Computed properties of Pt2Co5Al7 (P2/m)

Pt2Co5Al7 was modelled from Pt2Ni5Al7 (P2/m; itself made from NiAl by substitution) by replacing Ni by Co.

The geometry is from r2SCAN (VASP, 450 eV cutoff) under symmetry constraints. Single-point runs followed with the hybrid HSE06 (VASP). Values from PBEsol (VASP) and the machine-learned potential SevenNet-l3i5 follow a separate relaxation.

Computing times, on virtual CPUs of a shared AMD EPYC server
Method | k-points | One run
r2SCAN (VASP) | 5×11×4 | not given
PBEsol (VASP) | 5×11×4 | not given
TPSS (VASP) | 5×11×4 | not given
HSE06 (VASP) | 6×12×4 | not given
SevenNet-l3i5 | n/a | under 1 s on 1 CPU
PBEsol+DMFT (w2dynamics) | 12×6×4 | 9.8 min on 16 CPUs
One run is the wall time to compute the 14-atom cell from scratch, at fixed geometry with those k-points, plus any analysis of its bands, orbitals and charges, which differs between methods. HSE06 (VASP) takes its exact exchange from every second k-point along each axis. DMFT's k-points and times are for primitive cells, which can have fewer atoms, and one run covers its bands and all the iterations of its loop.

r2SCAN tends to overstate a metal's moments. HSE06 tends to make a metal's bands too wide and its moments too large, so a GGA is often nearer to measurement. The density of states is a broadened average over interpolated bands, and can be 20% or more from the value at the Fermi level itself. The spins were started parallel, and another order may lie lower.

data_Pt2Co5Al7
_symmetry_space_group_name_H-M 'P2/m'
_symmetry_Int_Tables_number 10
_cell_length_a 6.491
_cell_length_b 2.925
_cell_length_c 9.131
_cell_angle_alpha 90
_cell_angle_beta 97.85
_cell_angle_gamma 90
loop_
_atom_site_label
_atom_site_fract_x
_atom_site_fract_y
_atom_site_fract_z
Al1 0.4204 0.5 0.1285
Al2 0.2643 0.5 0.4192
Al3 0.125 0.5 0.7199
Al4 0 0.5 0
Co1 0.1485 0 0.2086
Co2 0.7167 0 0.0765
Co3 0 0 0.5
Pt1 0.5738 0 0.3556

Property | r2SCAN | HSE06 | PBEsol | SevenNet-l3i5
Formation energy (eV/atom) | −0.709 | n/a | −0.707 | −0.738
Spin moment per atom (μB) | 0.22 | 0.31 | 0.17 | n/a
Volume per atom (Å³) | 12.27 | n/a | 12.17 | 12.46
Bulk modulus (GPa) | n/a | n/a | n/a | 193
Density of states within 0.4 eV of E_F (states/eV per atom) | 0.32 | 0.25 | 0.46 | n/a

It has no band gap in r2SCAN. It has none in HSE06 either. The force field EAM has no result, as it relaxes the crystal to another structure. Dynamical mean-field theory (PBEsol+DMFT in w2dynamics; U = 7.3 eV and J = 0.88 eV on Co d) describes the paramagnet at 600 K. Such results depend on U and J. The paramagnet is a Fermi liquid. It has a mass enhancement of 1.6 and no large unscreened d moment.

At 0 K, SevenNet-l3i5 finds no imaginary vibration in a supercell of 28 atoms.